Relaxed structures: MgSnBi2

The amount of Pb in MgSnBi2 was varied, by putting it in place of one Sn atom in cells of 40 and 16 atoms. In each cell the atoms and the lattice relaxed.

MgSnBi2 (I-42d), relaxed in PBEsol (our DFT code):
{"group": "I-42d", "cell": {"a": 6.715, "c": 13.232}, "sites": [["Bi", "8d", 0.2462, 0.75, 0.125], ["Mg", "4a", 0, 0, 0], ["Sn", "4b", 0, 0, 0.5]]}

MgSnBi2 (I-42d), relaxed in HSE06 (VASP):
{"group": "I-42d", "cell": {"a": 6.75, "c": 13.231}, "sites": [["Bi", "8d", 0.2471, 0.75, 0.125], ["Mg", "4a", 0, 0, 0], ["Sn", "4b", 0, 0, 0.5]]}

MgSnBi2 (I-42d), relaxed in TPSSh (VASP):
{"group": "I-42d", "cell": {"a": 6.758, "c": 13.272}, "sites": [["Bi", "8d", 0.2464, 0.75, 0.125], ["Mg", "4a", 0, 0, 0], ["Sn", "4b", 0, 0, 0.5]]}

Pb substituting for Sn in MgSnBi2 (I-42d), 10% Pb, relaxed in PBEsol (our DFT code):
{"group": "I-4", "cell": {"a": 15.064, "c": 13.212}, "sites": [["Bi", "8g", 0.0486, 0.1495, 0.3753], ["Bi", "8g", 0.0498, 0.6491, 0.6256], ["Bi", "8g", 0.0502, 0.1504, 0.8745], ["Bi", "8g", 0.0502, 0.6544, 0.1202], ["Bi", "8g", 0.2466, 0.7484, 0.3734], ["Mg", "2b", 0, 0, 0.5], ["Mg", "2d", 0, 0.5, 0.75], ["Mg", "8g", 0.0989, 0.8006, 0.2484], ["Mg", "8g", 0.101, 0.3, 0.9978], ["Pb", "2c", 0, 0.5, 0.25], ["Sn", "2a", 0, 0, 0], ["Sn", "8g", 0.101, 0.8001, 0.7499], ["Sn", "8g", 0.1013, 0.2987, 0.5017]]}

Pb substituting for Sn in MgSnBi2 (I-42d), 10% Pb, relaxed in HSE06 (VASP):
{"group": "I-4", "cell": {"a": 15.102, "c": 13.259}, "sites": [["Bi", "8g", 0.0488, 0.1496, 0.3754], ["Bi", "8g", 0.0499, 0.6491, 0.6254], ["Bi", "8g", 0.0501, 0.1504, 0.8747], ["Bi", "8g", 0.0506, 0.6543, 0.1205], ["Bi", "8g", 0.247, 0.7487, 0.3736], ["Mg", "2b", 0, 0, 0.5], ["Mg", "2d", 0, 0.5, 0.75], ["Mg", "8g", 0.099, 0.8008, 0.2486], ["Mg", "8g", 0.1008, 0.3, 0.9984], ["Pb", "2c", 0, 0.5, 0.25], ["Sn", "2a", 0, 0, 0], ["Sn", "8g", 0.1009, 0.8, 0.7498], ["Sn", "8g", 0.1011, 0.2988, 0.5016]]}

Pb substituting for Sn in MgSnBi2 (I-42d), 10% Pb, relaxed in TPSSh (VASP):
{"group": "I-4", "cell": {"a": 15.126, "c": 13.292}, "sites": [["Bi", "8g", 0.0484, 0.1494, 0.3753], ["Bi", "8g", 0.05, 0.6488, 0.6255], ["Bi", "8g", 0.0504, 0.1505, 0.8745], ["Bi", "8g", 0.0505, 0.6547, 0.1202], ["Bi", "8g", 0.2464, 0.7484, 0.3736], ["Mg", "2b", 0, 0, 0.5], ["Mg", "2d", 0, 0.5, 0.75], ["Mg", "8g", 0.099, 0.8006, 0.2485], ["Mg", "8g", 0.1008, 0.2999, 0.9981], ["Pb", "2c", 0, 0.5, 0.25], ["Sn", "2a", 0, 0, 0], ["Sn", "8g", 0.101, 0.8, 0.7499], ["Sn", "8g", 0.1011, 0.2986, 0.5017]]}

Pb substituting for Sn in MgSnBi2 (I-42d), 25% Pb, relaxed in PBEsol (our DFT code):
16
Lattice="-3.3766 3.362 6.6364 3.3766 -3.362 6.6364 6.7596 6.7304 0" pbc="T T T"
Sn 3.381 6.729 3.322
Pb 3.378 0.002 3.353
Bi 1.629 1.75 5.025
Bi 5.074 5.019 4.961
Mg 3.399 3.36 6.632
Mg 10.117 3.373 6.632
Sn 0.036 6.728 6.644
Sn 6.727 6.73 6.644
Bi 1.69 -1.676 8.286
Bi 5.066 1.68 8.286
Bi 1.757 5.062 8.271
Bi 5.005 8.396 8.271
Mg 3.378 0.002 9.922
Mg 3.381 6.729 9.948
Bi 5.065 5.076 11.598
Bi 1.751 1.615 11.662

Pb substituting for Sn in MgSnBi2 (I-42d), 25% Pb, relaxed in HSE06 (VASP):
16
Lattice="-3.38 3.3754 6.6495 3.38 -3.3754 6.6495 6.7649 6.7556 0" pbc="T T T"
Pb 3.381 0.001 3.345
Bi 1.659 1.747 5.035
Bi 5.073 5.047 4.969
Sn 0.022 6.757 6.645
Sn 6.745 6.752 6.645
Mg 3.406 3.386 6.655
Mg 10.122 3.372 6.655
Bi 1.697 -1.683 8.305
Bi 5.066 1.685 8.305
Bi 1.741 5.087 8.29
Bi 5.026 8.421 8.29
Mg 3.381 0.001 9.964
Sn 6.764 3.379 9.966
Mg 3.384 6.754 9.967
Bi 5.075 5.087 11.619
Bi 1.723 1.631 11.685

Pb substituting for Sn in MgSnBi2 (I-42d), 25% Pb, relaxed in TPSSh (VASP):
16
Lattice="-3.3908 3.3857 6.6553 3.3908 -3.3857 6.6553 6.7907 6.7805 0" pbc="T T T"
Pb 3.393 0.002 3.35
Bi 1.664 1.759 5.043
Bi 5.096 5.062 4.973
Mg 3.423 3.398 6.658
Mg 10.154 3.387 6.658
Sn 0.024 6.779 6.652
Sn 6.771 6.777 6.652
Bi 1.704 -1.69 8.316
Bi 5.082 1.694 8.316
Bi 1.753 5.101 8.294
Bi 5.042 8.455 8.294
Mg 3.393 0.002 9.971
Sn 6.788 3.393 9.979
Mg 3.398 6.778 9.969
Bi 5.09 5.109 11.628
Bi 1.731 1.631 11.698
